Computed properties of Na2LiVH6 (Fm-3m)

Na2LiVH6 was modelled from Na2LiCoH6 (Fm-3m) by replacing Co by V.

How was it computed?
Structure relaxed by PBEsol in the program VASP. Relaxed separately: the machine-learned potential PET-OMat-S and r2SCAN (GPAW).

Computing times, on virtual CPUs of a shared AMD EPYC server
Method | k-points | One run
PBEsol (VASP) | 7×7×7 | not given
r2SCAN (GPAW) | 7×7×7 | 82 s on 4 CPUs
r2SCAN+SOC (VASP) | 7×7×7 | not given
v2-sregTM (VASP) | 7×7×7 | not given
PET-OMat-S | n/a | under 1 s on 1 CPU
PBEsol+DMFT (w2dynamics) | 14×14×14 | not given
One run is the wall time to compute the 10-atom cell from scratch, at fixed geometry with those k-points, plus any analysis of its bands, orbitals and charges, which differs between methods. DMFT's k-points and times are for primitive cells, which can have fewer atoms, and one run covers its bands and all the iterations of its loop.

Bulk Na2LiVH6 was computed with parallel spins. At its relaxed geometry under PBEsol, the lower of two antiparallel starts ends within 15 meV per magnetic atom, so the true order is left open.

Where are the atoms?
The crystal is cubic (Fm-3m). Its primitive cell in POSCAR format:
Na2LiVH6
1.0
0 3.6922 3.6922
3.6922 0 3.6922
3.6922 3.6922 0
H Li Na V
6 1 2 1
Direct
0.7394 0.2606 0.2606
0.2606 0.7394 0.7394
0.2606 0.7394 0.2606
0.7394 0.2606 0.7394
0.2606 0.2606 0.7394
0.7394 0.7394 0.2606
0 0 0
0.25 0.25 0.25
0.75 0.75 0.75
0.5 0.5 0.5

What is known of its stability?
At 0 K, r2SCAN finds a vibration that is very soft or unstable.

What does the calculation predict?
Property | Method and value
Formation energy (eV/atom) | PBEsol gives −0.125, PET-OMat-S gives −0.135
Spin moment per atom (μB) | PBEsol gives 0.20, r2SCAN gives 0.20
Volume per atom (Å³) | PBEsol gives 10.07, PET-OMat-S gives 10.39, r2SCAN gives 10.28
Bulk modulus (GPa) | PBEsol gives 36, PET-OMat-S gives 35

It has no band gap in PBEsol, and the states at the Fermi level are mainly V d. The hybrid MN12-SX in the program VASP has no result, as it failed a test of convergence. The hybrid HSE06 in the program VASP has no result, as it failed a test of convergence. Dynamical mean-field theory (PBEsol+DMFT in w2dynamics; U = 4.9 eV and J = 0.64 eV on V d) describes the paramagnet at 600 K. Such results depend on U and J, and a gap is typically 0.6 eV off. The paramagnet is an insulator, whose states are 95% V d just below the gap and 95% just above. It has a gap of about 0.9 eV and unscreened d moments of up to 2.1 μB.